Computed properties of BaSr4Y4 (I4/mmm)

This crystal was modelled from BaSr4Ca4 (I4/mmm) by replacing Ca by Y.

Our DFT code relaxed the cell in PBEsol, with our DFT code's soft PAW datasets, plane waves to 420 eV, Gaussian smearing of 0.1 eV. A copy was also relaxed with the machine-learned potential SevenNet-l3i5.

Computing times, on virtual CPUs of a shared AMD EPYC server
Method | k-points | One run
PBEsol (our DFT code) | 5×5×5 | 25 s on 1 CPU
TM (VASP) | 5×5×5 | not given
SevenNet-l3i5 | n/a | under 1 s on 1 CPU
One run is the wall time to compute the 9-atom cell from scratch, at fixed geometry with those k-points, plus any analysis of its bands, orbitals and charges, which differs between methods.

The density of states is a broadened average over interpolated bands, and can be 20% or more from the value at the Fermi level itself.

The crystal is tetragonal, I4/mmm (No. 139), with a = 11.492 Å, c = 5.403 Å. Its sites are Y 8h (0.3335, 0.3335, 0); Sr 8i (0, 0.3237, 0); Ba 2a (0, 0, 0).

Formation energy (eV/atom): PBEsol gives 0.239, SevenNet-l3i5 gives 0.234
Volume per atom (Å³): PBEsol gives 39.64, SevenNet-l3i5 gives 42.44
Bulk modulus (GPa): PBEsol gives 21, SevenNet-l3i5 gives 20
Density of states at E_F (states/eV per atom): PBEsol gives 1.82
Shear modulus (GPa): PBEsol gives 10, SevenNet-l3i5 gives 6
Debye temperature from elasticity (K): PBEsol gives 153, SevenNet-l3i5 gives 125
Highest phonon at Γ (cm⁻¹): PBEsol gives 111, SevenNet-l3i5 gives 95

It has no band gap in PBEsol, and the states at the Fermi level are mainly Y d. r2SCAN in the program VASP has no result, as it relaxes the crystal to another structure. The hybrid HSE12s in our DFT code has no result, as it relaxes the crystal to another structure.

At 0 K, PBEsol finds no imaginary vibration at the zone centre. In PBEsol it is unstable against its elements.